Monoclinic Zn2Cr3SbO8 from first principles

The starting structure is that of Li2V3SbO8 (R-3m), with V replaced by Cr, and Li replaced by Zn.

Method
VASP relaxed the atoms and the lattice in PBE+U, with PBE PAW potentials (O, Cr_pv, Zn, Sb), a 520 eV cutoff, Gaussian smearing of 0.05 eV, U = 3.7 eV on Cr d and 5×5×5 k-points along the computed cell's own vectors. r2SCAN was run once at that geometry, with no U, from the same starting spins. Its potential for Cr has the 3p shell in the core. The spins are collinear and spin–orbit coupling is left out, so no moment has an orbital part. An atom's moment is the part within a sphere round it, so the atoms' moments needn't add up to the cell's. In a test, such moments on V to Ni lay typically 0.2 to 0.4 μB from measured ordered moments. In a test, a search of spin orders like the one below ended with antiparallel spins for three in four known antiferromagnets, and with parallel ones for seven in eight ferromagnets.

Computing times, on virtual CPUs of a shared Intel Xeon server
Method | k-points | Work | Runs | Total CPU time
PBE+U (VASP) | 5×5×5 | 1 cell of 14 atoms, relaxed | 8 | 3.7 h
r2SCAN (VASP) | 5×5×5 | 1 cell of 14 atoms, fixed geometry | 1 | 33 min
A total includes any relaxation, mostly from another method's geometry, and further runs for band edges, spin states, other properties or references, whose cells and meshes can differ.

The relaxed crystal lies within 0.1 Å of the higher symmetry R-3m. In a test of crystals so near a higher symmetry, about one in twenty had stopped over 1 meV per atom short of its minimum. The PBE+U formation energy is against the pure elements, each relaxed by the same method but with no U on Cr. It includes the fitted corrections of Wang et al. (2021) that the Materials Project uses: −0.687 eV for each O and −1.999 eV for each Cr. In a test on known compounds, such values lay typically 0.05 eV per atom from measured enthalpies, and over 0.18 in one case of ten. It doesn't show whether the crystal is stable against other compounds.

Structure
The crystal is monoclinic, C2/m (No. 12), with a = 10.507 Å, b = 6.100 Å, c = 6.262 Å, β = 124.0°. These and the sites are of the conventional cell, and the computed one has 14 atoms.

Element | Site | Position | Spin moment in PBE+U (μB) | Spin moment in r2SCAN (μB)
O | 4i | 0.7395, 0, 0.2173 | −0.02 | −0.01
O | 4i | 0.2443, 0, 0.2095 | −0.02 | 0.01
O | 8j | 0.4834, 0.2383, 0.2110 | 0.00 | 0.00
Cr | 4e | 1/4, 1/4, 0 | 2.94 | 2.86
Cr | 2b | 0, 1/2, 0 | −2.92 | −2.84
Zn | 4i | 0.1216, 0, 0.3657 | 0.01 | 0.01
Sb | 2d | 0, 1/2, 1/2 | 0.00 | 0.00

Results
Property | Method and value
Net spin moment of the 14-atom cell | PBE+U gives 3.00 μB, r2SCAN gives 3.00 μB
Formation energy | PBE+U gives −2.002 eV/atom
Volume | PBE+U gives 11.89 Å³ per atom

In PBE+U the state given has antiparallel spins that don't cancel, and a gap at the computed k-points. Its spins started with sizes of 4 μB on Cr. The crystal was first relaxed from a start with parallel spins, and two other patterns of signs were then tried at that geometry. The lower lay 5 meV per atom of Cr below the first state, so it was relaxed in its turn and is the one given. The first had parallel spins, with a net moment of 9.00 μB for this cell. So small a difference leaves the true order open. The relaxation kept the symmetry of the atoms and their starting spins. Any distortions of under 0.02 Å were then averaged out. The crystal started in the space group R-3m and ended in C2/m. That change may belong to this one state at 0 K, and need not be seen in a sample.